Orthorhombic Hg2Mg5ZnS4Se4 from first principles

This crystal was modelled from HgZn3S2Se2 (Amm2; itself made from CdZn3Se4 by substitution) by replacing 83.3% of the Zn by Mg in an ordered pattern.

The geometry is from PBEsol (VASP, 450 eV cutoff) under symmetry constraints. Values from the machine-learned potential MACE-MPA-0 follow a separate relaxation.

Computing times, on virtual CPUs of a shared server
Method | k-points | One run
PBEsol (VASP) | 4×4×4 | 5.6 min on 2 CPUs
MACE-MPA-0 | n/a | under 1 s on 1 CPU
One run is the wall time to compute the 16-atom cell from scratch, at fixed geometry with those k-points, plus any analysis of its bands, orbitals and charges, which differs between methods.

Spin-orbit coupling is left out of the properties listed below, though the crystal holds Hg. The formation energy's elemental references include the S8 molecule.

Property | PBEsol | MACE-MPA-0
Band gap (eV) | 1.26 | n/a
Formation energy (eV/atom) | −0.940 | −0.949
Volume per atom (Å³) | 24.48 | 25.75
Bulk modulus (GPa) | n/a | 49
Harmonic-mean electron mass (m_e) | 0.140 | n/a
Harmonic-mean hole mass (m_e) | 0.38 | n/a

In PBEsol the gap is direct in this ordered cell; the valence edge is mainly S p and Se p.

At 0 K, MACE-MPA-0 finds no imaginary vibration at the zone centre. Its PBEsol energy of mixing from HgZn3S2Se2 and HgMg3S2Se2 in the Amm2 structure is +6 meV/atom.

The crystal is orthorhombic (Imm2). Its primitive cell in extended XYZ format, in Å:
16
Lattice="0 0 8.2469 0 -8.242 0 5.7632 4.121 4.1234" pbc="T T T"
S 1.538 -6.163 4.123
S 1.538 -2.079 4.123
S 1.399 -2.13 8.247
S 1.399 -6.112 8.247
Mg 0.104 0 8.247
Mg 2.8 -2.076 2.039
Mg 2.8 -6.166 2.039
Mg 2.8 -2.076 6.208
Mg 2.8 -6.166 6.208
Zn 0.083 -4.121 8.247
Se 4.312 0 6.058
Se 4.301 -4.121 6.123
Se 4.312 0 10.436
Se 4.301 -4.121 10.371
Hg 0.006 -4.121 4.123
Hg 0.084 0 4.123